Ag2HgGeSe4 (Pmn21)

This crystal was built from Ag2HgSnSe4 (Pmn21) by replacing Sn by Ge.

Method
We optimised the atoms and lattice with plane-wave r2SCAN in VASP, keeping the symmetry. We then ran the hybrid HSE06 (VASP) on the result. For comparison we relaxed it with PBEsol (VASP) and the machine-learned potential SevenNet-0.

Computing times, on virtual CPUs of a shared Intel Xeon server
Method | k-points | One run
r2SCAN (VASP) | 3×3×4 | not given
r2SCAN (GPAW) | 3×3×4 | 8.7 min on 8 CPUs
PBEsol (VASP) | 3×3×4 | not given
HSE06 (VASP) | 2×2×2 | not given
SevenNet-0 | n/a | under 1 s on 1 CPU
One run is the wall time to compute the 16-atom cell from scratch, at fixed geometry with those k-points, plus any analysis of its bands, orbitals and charges, which differs between methods.

Spin-orbit coupling is left out of the properties listed below, though the crystal holds Hg.

Properties
Property | r2SCAN | HSE06 | PBEsol | SevenNet-0
Band gap (eV) | 0.00 | 0.59 | 0.00 | n/a
Formation energy (eV/atom) | −0.250 | n/a | −0.174 | −0.231
Volume per atom (Å³) | 26.56 | n/a | 25.82 | 27.65
Bulk modulus (GPa) | n/a | n/a | n/a | 42

It has no band gap in r2SCAN.

Stability
At 0 K, SevenNet-0 finds no imaginary vibration at the zone centre.

Structure
The crystal is orthorhombic (Pmn21). Its primitive cell in extended XYZ format, in Å:
16
Lattice="8.243 0 0 0 7.3721 0 0 0 6.9932" pbc="T T T"
Se 0 4.635 0.965
Se 4.122 2.737 4.461
Se 0 2.299 4.75
Se 4.122 5.073 1.253
Se 2.203 6.17 4.389
Se 1.918 1.202 0.892
Se 6.04 6.17 4.389
Se 6.325 1.202 0.892
Ag 1.999 6.049 6.99
Ag 2.123 1.323 3.493
Ag 6.244 6.049 6.99
Ag 6.12 1.323 3.493
Ge 0 2.417 0.141
Ge 4.122 4.955 3.637
Hg 0 4.726 3.688
Hg 4.122 2.646 0.192

Ag has 4 Se at 2.61 to 2.68 Å; Hg has 4 Se at 2.65 to 2.73 Å; Ge has 4 Se at 2.37 to 2.39 Å.